Relaxed structures: SiGe5N8

Biaxial strain was applied to SiGe5N8 in the (001) plane. Positive strain is tensile. Indices refer to the conventional cell of the ordered crystal (Pm). On the hexagonal axes of the simpler crystal in which Ge and Si aren't told apart, (001) is of the type {10-10}. The atoms and the rest of the lattice relaxed, so that the only stress is the imposed one.

SiGe5N8 (Pm), -0.75% biaxial strain in the (001) plane, relaxed in r2SCAN (VASP):
{"group": "Pm", "cell": {"a": 7.906, "b": 3.029, "c": 8.0, "beta": 119.54}, "sites": [["Ge", "1a", 0.1716, 0, 0.7636], ["Ge", "1a", 0.5924, 0, 0.8272], ["Ge", "1b", 0.4012, 0.5, 0.1743], ["Ge", "1b", 0.7631, 0.5, 0.59], ["Ge", "1b", 0.8343, 0.5, 0.2355], ["N", "1a", 0.3234, 0, 0.0274], ["N", "1a", 0.3309, 0, 0.6583], ["N", "1a", 0.697, 0, 0.6685], ["N", "1a", 0.9849, 0, 0.3043], ["N", "1b", 0.0266, 0.5, 0.692], ["N", "1b", 0.3021, 0.5, 0.343], ["N", "1b", 0.6659, 0.5, 0.3308], ["N", "1b", 0.6693, 0.5, 0.9735], ["Si", "1a", 0.2373, 0, 0.4115]]}

SiGe5N8 (Pm), -0.75% biaxial strain in the (001) plane, relaxed in PBEsol (VASP):
{"group": "Pm", "cell": {"a": 7.908, "b": 3.029, "c": 8.004, "beta": 119.54}, "sites": [["Ge", "1a", 0.1696, 0, 0.7616], ["Ge", "1a", 0.5924, 0, 0.8295], ["Ge", "1b", 0.4014, 0.5, 0.1723], ["Ge", "1b", 0.7606, 0.5, 0.5895], ["Ge", "1b", 0.8362, 0.5, 0.2378], ["N", "1a", 0.3228, 0, 0.0254], ["N", "1a", 0.3313, 0, 0.659], ["N", "1a", 0.6954, 0, 0.669], ["N", "1a", 0.9865, 0, 0.3051], ["N", "1b", 0.0244, 0.5, 0.6896], ["N", "1b", 0.3043, 0.5, 0.3428], ["N", "1b", 0.6657, 0.5, 0.3307], ["N", "1b", 0.6697, 0.5, 0.9756], ["Si", "1a", 0.2398, 0, 0.4121]]}

SiGe5N8 (Pm), +0.75% biaxial strain in the (001) plane, relaxed in r2SCAN (VASP):
{"group": "Pm", "cell": {"a": 7.96, "b": 3.075, "c": 7.967, "beta": 119.49}, "sites": [["Ge", "1a", 0.4108, 0, 0.1735], ["Ge", "1a", 0.7648, 0, 0.5907], ["Ge", "1b", 0.1718, 0.5, 0.7687], ["Ge", "1b", 0.2275, 0.5, 0.4032], ["Ge", "1b", 0.5959, 0.5, 0.8325], ["N", "1a", 0.0288, 0, 0.7028], ["N", "1a", 0.2988, 0, 0.3281], ["N", "1a", 0.6741, 0, 0.3294], ["N", "1a", 0.6794, 0, 0.9812], ["N", "1b", 0.3334, 0.5, 0.6674], ["N", "1b", 0.3363, 0.5, 0.0301], ["N", "1b", 0.6934, 0.5, 0.6649], ["N", "1b", 0.9585, 0.5, 0.2958], ["Si", "1a", 0.8265, 0, 0.2317]]}

SiGe5N8 (Pm), +0.75% biaxial strain in the (001) plane, relaxed in PBEsol (VASP):
{"group": "Pm", "cell": {"a": 7.962, "b": 3.075, "c": 7.968, "beta": 119.48}, "sites": [["Ge", "1a", 0.4111, 0, 0.1717], ["Ge", "1a", 0.7626, 0, 0.5906], ["Ge", "1b", 0.1699, 0.5, 0.7667], ["Ge", "1b", 0.2296, 0.5, 0.4035], ["Ge", "1b", 0.5954, 0.5, 0.8341], ["N", "1a", 0.0269, 0, 0.7016], ["N", "1a", 0.3, 0, 0.3275], ["N", "1a", 0.6738, 0, 0.3298], ["N", "1a", 0.68, 0, 0.9825], ["N", "1b", 0.3333, 0.5, 0.6673], ["N", "1b", 0.3366, 0.5, 0.0282], ["N", "1b", 0.6916, 0.5, 0.6651], ["N", "1b", 0.9607, 0.5, 0.2978], ["Si", "1a", 0.8284, 0, 0.2338]]}

SiGe5N8 (Pm), +1.5% biaxial strain in the (001) plane, other dimensions held, relaxed in r2SCAN (VASP):
{"group": "Pm", "cell": {"a": 8.01, "b": 3.098, "c": 8.019, "beta": 119.42}, "sites": [["Ge", "1a", 0.4105, 0, 0.1745], ["Ge", "1a", 0.7663, 0, 0.5907], ["Ge", "1b", 0.1731, 0.5, 0.7701], ["Ge", "1b", 0.2264, 0.5, 0.4033], ["Ge", "1b", 0.596, 0.5, 0.8313], ["N", "1a", 0.0301, 0, 0.7033], ["N", "1a", 0.2982, 0, 0.3289], ["N", "1a", 0.6739, 0, 0.3292], ["N", "1a", 0.6786, 0, 0.98], ["N", "1b", 0.3336, 0.5, 0.6676], ["N", "1b", 0.3359, 0.5, 0.0315], ["N", "1b", 0.695, 0.5, 0.6649], ["N", "1b", 0.9572, 0.5, 0.2943], ["Si", "1a", 0.8252, 0, 0.2302]]}

SiGe5N8 (Pm), +1.5% biaxial strain in the (001) plane, other dimensions held, relaxed in PBEsol (VASP):
{"group": "Pm", "cell": {"a": 8.013, "b": 3.098, "c": 8.02, "beta": 119.41}, "sites": [["Ge", "1a", 0.4108, 0, 0.1731], ["Ge", "1a", 0.7646, 0, 0.5907], ["Ge", "1b", 0.1715, 0.5, 0.7684], ["Ge", "1b", 0.2281, 0.5, 0.4035], ["Ge", "1b", 0.5956, 0.5, 0.8326], ["N", "1a", 0.0286, 0, 0.7022], ["N", "1a", 0.2993, 0, 0.3285], ["N", "1a", 0.6736, 0, 0.3296], ["N", "1a", 0.679, 0, 0.981], ["N", "1b", 0.3335, 0.5, 0.6674], ["N", "1b", 0.3362, 0.5, 0.0299], ["N", "1b", 0.6935, 0.5, 0.6651], ["N", "1b", 0.959, 0.5, 0.296], ["Si", "1a", 0.8267, 0, 0.232]]}
